Relaxed structures: Sc4In2AlN7

One point defect at a time was put into Sc4In2AlN7: N vacancy (site 1 of 7); N vacancy (site 2 of 7). The perfect cell has 28 atoms. Its lattice was held, and the atoms relaxed.

Sc4In2AlN7 (Imm2), relaxed in SG4 (VASP):
{"group": "Imm2", "cell": {"a": 3.167, "b": 4.502, "c": 22.003}, "sites": [["Al", "2b", 0, 0.5, 0.9983], ["In", "2b", 0, 0.5, 0.2862], ["In", "2b", 0, 0.5, 0.5705], ["N", "2a", 0, 0, 0.1465], ["N", "2a", 0, 0, 0.2876], ["N", "2a", 0, 0, 0.4332], ["N", "2a", 0, 0, 0.5629], ["N", "2a", 0, 0, 0.708], ["N", "2a", 0, 0, 0.8617], ["N", "2a", 0, 0, 0.9985], ["Sc", "2b", 0, 0.5, 0.14], ["Sc", "2b", 0, 0.5, 0.4319], ["Sc", "2b", 0, 0.5, 0.7142], ["Sc", "2b", 0, 0.5, 0.8604]]}

Sc4In2AlN7 (Imm2), relaxed in r2SCAN+D3(BJ) (our DFT code):
{"group": "Imm2", "cell": {"a": 3.164, "b": 4.504, "c": 22.025}, "sites": [["Al", "2a", 0, 0, 0.9984], ["In", "2a", 0, 0, 0.2862], ["In", "2a", 0, 0, 0.5703], ["N", "2b", 0, 0.5, 0.1459], ["N", "2b", 0, 0.5, 0.2876], ["N", "2b", 0, 0.5, 0.4336], ["N", "2b", 0, 0.5, 0.5631], ["N", "2b", 0, 0.5, 0.7085], ["N", "2b", 0, 0.5, 0.8613], ["N", "2b", 0, 0.5, 0.9986], ["Sc", "2a", 0, 0, 0.14], ["Sc", "2a", 0, 0, 0.4319], ["Sc", "2a", 0, 0, 0.7141], ["Sc", "2a", 0, 0, 0.8604]]}

A neutral N vacancy (site 1 of 7) in Sc4In2AlN7 (Imm2), 28-atom cell, relaxed in r2SCAN (our DFT code):
27
Lattice="-3.1762 4.5223 0 -3.1762 -4.5223 0 -1.5881 -2.2612 11.0539" pbc="T T T"
N -3.176 -2.261 0.074
Al -3.176 0.046 0.059
Al -3.176 4.476 0.059
N -4.764 0 1.443
N -1.588 0 1.446
Sc -4.759 -2.259 1.505
Sc -1.593 -2.263 1.505
Sc -3.179 -4.523 3.092
N -3.176 -2.261 3.083
Sc -3.174 0.001 3.092
N -3.176 2.261 3.077
In -4.764 -2.278 4.725
In -1.588 -2.245 4.725
N -4.764 0 4.703
N -1.588 0 4.718
Sc -6.302 0 6.25
Sc -3.226 0 6.25
N -6.352 -2.261 6.482
N -3.176 -2.261 6.483
N -4.764 0 7.822
Sc -4.764 -2.147 8.003
Sc -4.764 2.147 8.003
In -3.257 -4.522 9.475
In -3.096 0 9.475
N -6.352 -2.261 9.65
N -3.176 -2.261 9.652
N -4.764 0 11.038

A neutral N vacancy (site 1 of 7) in Sc4In2AlN7 (Imm2), 28-atom cell, relaxed in PBEsol (our DFT code):
27
Lattice="-3.1665 4.4996 0 -3.1665 -4.4996 0 -1.5832 -2.2498 10.9973" pbc="T T T"
N -3.166 -2.25 0.075
Al -3.167 0.044 0.06
Al -3.166 4.455 0.06
Sc -1.587 -2.251 1.5
Sc -4.746 -2.248 1.5
N -4.75 0 1.45
N -1.583 0 1.453
Sc -3.169 -4.5 3.072
N -3.166 -2.25 3.056
Sc -3.164 0.001 3.072
N -3.166 2.25 3.051
In -4.75 -2.265 4.701
In -1.583 -2.234 4.701
N -4.75 0 4.682
N -1.583 0 4.701
Sc -6.281 0 6.213
Sc -3.218 0 6.213
N -6.333 -2.25 6.463
N -3.166 -2.25 6.464
N -4.75 0 7.763
Sc -4.749 -2.129 7.965
Sc -4.75 2.129 7.965
In -3.251 -4.5 9.415
In -3.082 0 9.415
N -6.333 -2.25 9.602
N -3.166 -2.25 9.603
N -4.75 0 10.978

A neutral N vacancy (site 1 of 7) in Sc4In2AlN7 (Imm2), 28-atom cell, relaxed in SG4 (VASP):
27
Lattice="-3.1667 4.5016 0 -3.1667 -4.5016 0 -1.5834 -2.2508 11.0017" pbc="T T T"
N -3.167 -2.251 0.071
Al -3.167 0.042 0.059
Al -3.166 4.459 0.059
N -4.75 0 1.446
N -1.583 0 1.449
Sc -1.586 -2.252 1.5
Sc -4.747 -2.249 1.5
Sc -3.169 -4.502 3.071
N -3.167 -2.251 3.059
Sc -3.164 0.001 3.071
N -3.167 2.251 3.054
In -4.75 -2.265 4.703
In -1.583 -2.236 4.703
N -4.75 0 4.684
N -1.583 0 4.702
Sc -6.284 0 6.217
Sc -3.216 0 6.217
N -6.333 -2.251 6.463
N -3.167 -2.251 6.463
N -4.75 0 7.771
Sc -4.75 -2.133 7.969
Sc -4.751 2.133 7.969
In -3.247 -4.502 9.422
In -3.086 0 9.422
N -6.333 -2.251 9.609
N -3.167 -2.251 9.611
N -4.75 0 10.981

A neutral N vacancy (site 1 of 7) in Sc4In2AlN7 (Imm2), 28-atom cell, relaxed in r2SCAN+D3(BJ) (our DFT code):
27
Lattice="-3.1641 4.5039 0 -3.1641 -4.5039 0 -1.582 -2.252 11.0123" pbc="T T T"
N -3.164 -2.252 0.071
Al -3.164 0.045 0.058
Al -3.164 4.459 0.058
N -4.746 0 1.438
N -1.582 0 1.441
Sc -4.742 -2.25 1.499
Sc -1.586 -2.254 1.499
Sc -3.167 -4.504 3.08
N -3.164 -2.252 3.071
Sc -3.162 0 3.08
N -3.164 2.252 3.065
In -4.746 -2.267 4.709
In -1.582 -2.237 4.709
N -4.746 0 4.686
N -1.582 0 4.701
Sc -6.281 0 6.229
Sc -3.212 0 6.229
N -6.328 -2.252 6.459
N -3.164 -2.252 6.46
N -4.746 0 7.794
Sc -4.746 -2.143 7.975
Sc -4.746 2.143 7.975
In -3.244 -4.504 9.434
In -3.084 0 9.434
N -6.328 -2.252 9.615
N -3.164 -2.252 9.616
N -4.746 0 10.995

A neutral N vacancy (site 2 of 7) in Sc4In2AlN7 (Imm2), 28-atom cell, spin-polarized, relaxed in r2SCAN (our DFT code):
27
Lattice="-3.1762 4.5223 0 -3.1762 -4.5223 0 -1.5881 -2.2612 11.0539" pbc="T T T"
N -3.176 -2.261 0.008
N -3.176 2.261 0.014
Al -3.182 -4.522 0.063
Al -3.17 -0.001 0.063
N -4.764 0 1.438
N -1.588 0 1.444
Sc -4.759 -2.259 1.511
Sc -1.593 -2.264 1.511
N -3.176 -2.261 2.989
Sc -6.353 -0.017 3.08
Sc -3.175 0.017 3.08
N -3.176 2.261 3.095
In -4.687 -2.261 4.745
In -1.666 -2.261 4.745
N -4.764 0 4.696
N -1.588 0 4.697
Sc -6.352 -0.101 6.282
Sc -3.176 0.101 6.282
N -6.352 -2.261 6.468
N -4.764 -4.522 7.803
N -4.764 0 7.804
Sc -4.817 -2.262 8.04
Sc -4.711 2.262 8.04
In -3.175 -4.503 9.501
In -3.177 -0.019 9.501
N -6.352 -2.261 9.64
N -3.176 -2.261 9.652

A neutral N vacancy (site 2 of 7) in Sc4In2AlN7 (Imm2), 28-atom cell, spin-polarized, relaxed in PBEsol (our DFT code):
27
Lattice="-3.1665 4.4996 0 -3.1665 -4.4996 0 -1.5832 -2.2498 10.9973" pbc="T T T"
N -3.166 -2.25 0.013
N -3.166 2.25 0.017
Al -3.171 -4.498 0.073
Al -3.162 -0.002 0.073
N -4.75 0 1.431
N -1.583 0 1.433
Sc -1.586 -2.252 1.513
Sc -4.747 -2.248 1.513
N -3.166 -2.25 2.981
Sc -6.333 -0.017 3.064
Sc -3.166 0.017 3.064
N -3.166 2.25 3.075
In -4.674 -2.25 4.72
In -1.659 -2.25 4.72
N -4.75 0 4.675
N -1.583 0 4.675
Sc -6.333 -0.117 6.24
Sc -3.166 0.117 6.24
N -6.333 -2.25 6.457
N -4.75 -4.5 7.748
N -4.75 0 7.749
Sc -4.812 -2.25 8.007
Sc -4.687 2.25 8.007
In -3.166 -4.48 9.449
In -3.167 -0.02 9.449
N -6.333 -2.25 9.579
N -3.166 -2.25 9.576

A neutral N vacancy (site 2 of 7) in Sc4In2AlN7 (Imm2), 28-atom cell, spin-polarized, relaxed in r2SCAN+D3(BJ) (our DFT code):
27
Lattice="-3.1641 4.5039 0 -3.1641 -4.5039 0 -1.582 -2.252 11.0123" pbc="T T T"
N -3.164 -2.252 0.009
N -3.164 2.252 0.015
Al -3.17 -4.503 0.062
Al -3.159 -0.001 0.062
N -4.746 0 1.434
N -1.582 0 1.44
Sc -1.586 -2.254 1.506
Sc -4.742 -2.25 1.506
N -3.164 -2.252 2.982
Sc -6.329 -0.017 3.068
Sc -3.163 0.017 3.068
N -3.164 2.252 3.085
In -4.67 -2.252 4.731
In -1.658 -2.252 4.731
N -4.746 0 4.678
N -1.582 0 4.678
Sc -6.329 -0.096 6.258
Sc -3.164 0.096 6.258
N -6.328 -2.252 6.439
N -4.746 -4.504 7.772
N -4.746 0 7.773
Sc -4.796 -2.252 8.007
Sc -4.696 2.252 8.007
In -3.163 -4.486 9.463
In -3.165 -0.018 9.463
N -6.328 -2.252 9.606
N -3.164 -2.252 9.616
